Relaxed structures: MnPd2Sb

In MnPd2Sb, every Sb atom was replaced by Li, Cu or As. Each began in the structure of MnPd2Sb, and the atoms and the lattice relaxed within its symmetry.

MnPd2Cu (Fm-3m), spin-polarized, relaxed in PBEsol:
{"group": "Fm-3m", "cell": {"a": 6.015}, "sites": [["Cu", "4b", 0, 0, 0.5], ["Mn", "4a", 0, 0, 0], ["Pd", "8c", 0.25, 0.25, 0.25]]}

MnPd2As (Fm-3m), spin-polarized, unstable to distortion according to a learned potential, relaxed in PBEsol:
{"group": "Fm-3m", "cell": {"a": 6.184}, "sites": [["As", "4b", 0, 0, 0.5], ["Mn", "4a", 0, 0, 0], ["Pd", "8c", 0.25, 0.25, 0.25]]}

MnPd2Li (Fm-3m), held on the lattice of MnPd2Sb, spin-polarized, relaxed in PBEsol:
{"group": "Fm-3m", "cell": {"a": 6.367}, "sites": [["Li", "4b", 0, 0, 0.5], ["Mn", "4a", 0, 0, 0], ["Pd", "8c", 0.25, 0.25, 0.25]]}
